Relaxed structures: WMoTe4

In WMoTe4, one Mo atom in 4 was replaced by Sc or Fe. All runs used one cell of 24 atoms, in which the atoms and the lattice relaxed.

WMoTe4 (P-6m2), relaxed in r2SCAN+rVV10 (VASP):
{"group": "P-6m2", "cell": {"a": 3.546, "c": 14.222}, "sites": [["Mo", "1d", "1/3", "2/3", 0.5], ["Te", "2g", 0, 0, 0.3737], ["Te", "2h", "1/3", "2/3", 0.1266], ["W", "1a", 0, 0, 0]]}

Sc substituting for Mo in WMoTe4 (P-6m2), 1 in 4, spin-polarized, relaxed in r2SCAN+rVV10 (VASP):
{"group": "P-6m2", "cell": {"a": 7.194, "c": 14.164}, "sites": [["Mo", "3k", 0.5085, 0.017, 0.5], ["Sc", "1b", 0, 0, 0.5], ["Te", "2g", 0, 0, 0.1255], ["Te", "2h", "1/3", "2/3", 0.38], ["Te", "6n", 0.0003, 0.5002, 0.1258], ["Te", "6n", 0.3423, 0.1712, 0.3676], ["W", "1c", "1/3", "2/3", 0], ["W", "3j", 0.3339, 0.1669, 0]]}

Sc substituting for Mo in WMoTe4 (P-6m2), 1 in 4, spin-polarized, relaxed in rev-vdW-DF2 (VASP) (doubtful):
{"group": "P-6m2", "cell": {"a": 7.143, "c": 13.964}, "sites": [["Mo", "3k", 0.5065, 0.0129, 0.5], ["Sc", "1b", 0, 0, 0.5], ["Te", "2g", 0, 0, 0.1293], ["Te", "2h", "1/3", "2/3", 0.3763], ["Te", "6n", 0.0001, 0.5001, 0.1296], ["Te", "6n", 0.3395, 0.1698, 0.3649], ["W", "1c", "1/3", "2/3", 0], ["W", "3j", 0.3337, 0.1669, 0]]}

Fe substituting for Mo in WMoTe4 (P-6m2), 1 in 4, spin-polarized, relaxed in r2SCAN+rVV10 (VASP):
{"group": "P-6m2", "cell": {"a": 7.113, "c": 14.156}, "sites": [["Fe", "1b", 0, 0, 0.5], ["Mo", "3k", 0.0069, 0.5035, 0.5], ["Te", "2g", 0, 0, 0.1269], ["Te", "2h", "1/3", "2/3", 0.3712], ["Te", "6n", 0.3289, 0.1645, 0.3768], ["Te", "6n", 0.5001, 0.0002, 0.127], ["W", "1c", "1/3", "2/3", 0], ["W", "3j", 0.3333, 0.1666, 0]]}
